Cu2GaAlSe4 (I-42m)

The starting structure is a calculated one from the Alexandria database (agm004872641).

The geometry is from r2SCAN (our DFT code, 500 eV cutoff) under symmetry constraints. Values from the hybrid HSE06 (our DFT code), PBEsol (our DFT code) and the machine-learned potential MACE-MPA-0 follow a separate relaxation.

Computing times, on virtual CPUs of a shared AMD EPYC server
Method | k-points | One run
r2SCAN (our DFT code) | 7×7×7 | 96 s on 1 CPU
r2SCAN (GPAW) | 7×7×7 | not given
PBEsol (our DFT code) | 7×7×7 | 63 s on 1 CPU
rMS-RPBEl (VASP) | 7×7×7 | not given
r2SCAN+D4+SOC (our DFT code) | 7×7×7 | 1.8 min on 2 CPUs
HSE06 (our DFT code) | 3×3×3 | 68 s on 1 CPU
B1WC (VASP) | 3×3×3 | not given
MACE-MPA-0 | n/a | under 1 s on 1 CPU
One run is the wall time to compute the 8-atom cell from scratch, at fixed geometry with those k-points, plus any analysis of its bands, orbitals and charges, which differs between methods. Semilocal runs correct the energies, forces and stresses of HSE06 (our DFT code) and B1WC (VASP) for a coarse k-mesh, and a single run's time leaves them out.

The HSE06 k-mesh is coarse, which can put its gap about 0.1 eV off.

{"space_group": "I-42m (No. 121)", "abc_angstrom": [5.542, 5.542, 11.294], "angles": [90, 90, 90], "sites": [["Al", "2b", 0, 0, 0.5], ["Cu", "4d", 0, 0.5, 0.25], ["Ga", "2a", 0, 0, 0], ["Se", "8i", 0.2519, 0.2519, 0.1272]]}

Al has 4 Se at 2.42 Å; Ga has 4 Se at 2.44 Å; Cu has 4 Se at 2.40 Å.

At 0 K, r2SCAN finds no imaginary vibration at the zone centre.

Property | r2SCAN | HSE06 | PBEsol | MACE-MPA-0
Band gap (eV) | 0.62 | 1.37 | 0.21 | n/a
Formation energy (eV/atom) | −0.652 | −0.710 | −0.517 | −0.556
Volume per atom (Å³) | 21.68 | 22.00 | 21.36 | 22.42
Bulk modulus (GPa) | n/a | n/a | 73 | 61
Harmonic-mean electron mass (m_e) | 0.114 | 0.144 | n/a | n/a
Harmonic-mean hole mass (m_e) | 0.30 | 0.34 | n/a | n/a
Shear modulus (GPa) | n/a | n/a | 29 | 25
Debye temperature from elasticity (K) | n/a | n/a | 285 | 266
Highest TO phonon at Γ (cm⁻¹) | 365 | n/a | 359 | 335

In r2SCAN the gap is direct; the valence edge is mainly Se p and Cu d.